Relaxed structures: UNi2P2

In UNi2P2, one Ni atom in 10 was replaced by Cu, Zn or Pd. All runs used one cell of 25 atoms, in which the atoms and the lattice relaxed.

UNi2P2 (I4/mmm), spin-polarized, relaxed in r2SCAN (doubtful):
{"group": "I4/mmm", "cell": {"a": 3.806, "c": 9.892}, "sites": [["Ni", "4d", 0, 0.5, 0.25], ["P", "4e", 0, 0, 0.3726], ["U", "2a", 0, 0, 0]]}

Cu substituting for Ni in UNi2P2 (I4/mmm), 1 in 10, spin-polarized, relaxed in PBEsol:
{"group": "I-4", "cell": {"a": 8.251, "c": 10.019}, "sites": [["Cu", "2d", 0, 0.5, 0.75], ["Ni", "2c", 0, 0.5, 0.25], ["Ni", "8g", 0.099, 0.2004, 0.7508], ["Ni", "8g", 0.101, 0.1989, 0.2479], ["P", "4e", 0, 0, 0.1189], ["P", "8g", 0.0995, 0.7016, 0.3771], ["P", "8g", 0.1018, 0.7033, 0.6168], ["U", "2b", 0, 0, 0.5], ["U", "8g", 0.0994, 0.6984, 0.0012]]}

Cu substituting for Ni in UNi2P2 (I4/mmm), 1 in 10, spin-polarized, relaxed in r2SCAN (doubtful):
{"group": "I-4", "cell": {"a": 8.45, "c": 10.186}, "sites": [["Cu", "2d", 0, 0.5, 0.75], ["Ni", "2c", 0, 0.5, 0.25], ["Ni", "8g", 0.0997, 0.1991, 0.7548], ["Ni", "8g", 0.1005, 0.1977, 0.2436], ["P", "4e", 0, 0, 0.1205], ["P", "8g", 0.0968, 0.703, 0.3656], ["P", "8g", 0.0995, 0.7065, 0.6276], ["U", "2b", 0, 0, 0.5], ["U", "8g", 0.1021, 0.6958, 0.0006]]}

Zn substituting for Ni in UNi2P2 (I4/mmm), 1 in 10, spin-polarized, relaxed in PBEsol:
{"group": "I-4", "cell": {"a": 8.208, "c": 10.2}, "sites": [["Ni", "2c", 0, 0.5, 0.25], ["Ni", "8g", 0.098, 0.2024, 0.7506], ["Ni", "8g", 0.1015, 0.1982, 0.2471], ["P", "4e", 0, 0, 0.1194], ["P", "8g", 0.0995, 0.7026, 0.3749], ["P", "8g", 0.1039, 0.7071, 0.6125], ["U", "2b", 0, 0, 0.5], ["U", "8g", 0.0984, 0.6982, 0.0023], ["Zn", "2d", 0, 0.5, 0.75]]}

Zn substituting for Ni in UNi2P2 (I4/mmm), 1 in 10, spin-polarized, relaxed in r2SCAN (doubtful):
{"group": "I-4", "cell": {"a": 8.349, "c": 10.623}, "sites": [["Ni", "2c", 0, 0.5, 0.25], ["Ni", "8g", 0.0984, 0.2024, 0.7509], ["Ni", "8g", 0.1004, 0.1984, 0.2465], ["P", "4e", 0, 0, 0.1306], ["P", "8g", 0.0988, 0.7017, 0.3632], ["P", "8g", 0.1036, 0.7087, 0.6238], ["U", "2b", 0, 0, 0.5], ["U", "8g", 0.0994, 0.699, 0.0019], ["Zn", "2d", 0, 0.5, 0.75]]}

Pd substituting for Ni in UNi2P2 (I4/mmm), 1 in 10, spin-polarized, relaxed in PBEsol:
{"group": "I-4", "cell": {"a": 8.322, "c": 9.95}, "sites": [["Ni", "2c", 0, 0.5, 0.25], ["Ni", "8g", 0.0988, 0.2005, 0.2475], ["Ni", "8g", 0.1003, 0.198, 0.7494], ["P", "4e", 0, 0, 0.1202], ["P", "8g", 0.0996, 0.6999, 0.3772], ["P", "8g", 0.1054, 0.7103, 0.6137], ["Pd", "2d", 0, 0.5, 0.75], ["U", "2b", 0, 0, 0.5], ["U", "8g", 0.0987, 0.6996, 0.0011]]}

Pd substituting for Ni in UNi2P2 (I4/mmm), 1 in 10, spin-polarized, relaxed in r2SCAN (doubtful):
{"group": "I-4", "cell": {"a": 8.555, "c": 9.979}, "sites": [["Ni", "2c", 0, 0.5, 0.25], ["Ni", "8g", 0.0969, 0.2041, 0.2547], ["Ni", "8g", 0.1022, 0.2012, 0.7445], ["P", "4e", 0, 0, 0.1408], ["P", "8g", 0.1039, 0.6964, 0.3733], ["P", "8g", 0.1071, 0.7087, 0.6173], ["Pd", "2d", 0, 0.5, 0.75], ["U", "2b", 0, 0, 0.5], ["U", "8g", 0.0973, 0.7049, 0.0002]]}
